Orthorhombic Hf3Zr2MnGaSb2 from first principles

Hf3Zr2MnGaSb2 was derived from Hf3Zr3GaSb2 (P-62m) by replacing 33.3% of the Zr by Mn in an ordered pattern.

The geometry is from PBEsol (our DFT code, 420 eV cutoff) under symmetry constraints. Values from the hybrid HSE06 (our DFT code) and the machine-learned potential PET-OMat-S follow a separate relaxation.

Computing times, on virtual CPUs of a shared AMD EPYC server
Method | k-points | One run
PBEsol (our DFT code) | 5×5×8 | 2.4 min on 1 CPU
r2SCAN (our DFT code) | 5×5×8 | 1.7 min on 2 CPUs
HSE06 (our DFT code) | 5×5×8 | 87 s on 16 CPUs
HISS (our DFT code) | 5×5×8 | 2 min on 16 CPUs
PET-OMat-S | n/a | under 1 s on 1 CPU
PBEsol+DMFT (w2dynamics) | 8×6×6 | not given
One run is the wall time to compute the 9-atom cell from scratch, at fixed geometry with those k-points, plus any analysis of its bands, orbitals and charges, which differs between methods. DMFT's k-points and times are for primitive cells, which can have fewer atoms, and one run covers its bands and all the iterations of its loop.

The formation energy's elemental references include antiferromagnetic fcc Mn. HSE06 tends to make a metal's bands too wide and its moments too large, so a GGA is often nearer to measurement. Bulk Hf3Zr2MnGaSb2 was computed with parallel spins. At its relaxed geometry under PBEsol, the lower of two antiparallel starts ends within 15 meV per magnetic atom, so the true order is left open.

data_Hf3Zr2MnGaSb2
_symmetry_space_group_name_H-M 'Amm2'
_symmetry_Int_Tables_number 38
_cell_length_a 3.828
_cell_length_b 12.997
_cell_length_c 7.418
_cell_angle_alpha 90
_cell_angle_beta 90
_cell_angle_gamma 90
loop_
_atom_site_label
_atom_site_fract_x
_atom_site_fract_y
_atom_site_fract_z
Ga1 0.5 0 0.9955
Mn1 0.5 0 0.6152
Zr1 0.5 0.1987 0.1982
Sb1 0 0.1637 0.4999
Hf1 0 0 0.2435
Hf2 0 0.3779 0.3748

Formation energy (eV/atom): PBEsol gives −0.388, HSE06 gives −0.530, PET-OMat-S gives −0.350
Spin moment per atom (μB): PBEsol gives 0.36, HSE06 gives 0.41
Volume per atom (Å³): PBEsol gives 20.50, HSE06 gives 21.50, PET-OMat-S gives 21.30
Bulk modulus (GPa): PBEsol gives 110, PET-OMat-S gives 103

It has no band gap in PBEsol, and the states at the Fermi level are mainly Hf d and Zr d. It has none in HSE06 or HISS either. VdW-DF2 in the program VASP disagrees on the formation energy, giving −0.189 eV/atom. Dynamical mean-field theory (PBEsol+DMFT in w2dynamics; U = 6 eV and J = 0.76 eV on Mn d; a static U of 2 eV on Sb p) describes the paramagnet at 600 K. Such results depend on U and J, and some true Mott insulators stay metals. The paramagnet is a metal whose carriers scatter off the localised d electrons of Mn, so no mass enhancement is given. It has unscreened d moments of up to 3.6 μB.

At 0 K, PBEsol finds no imaginary vibration at the zone centre.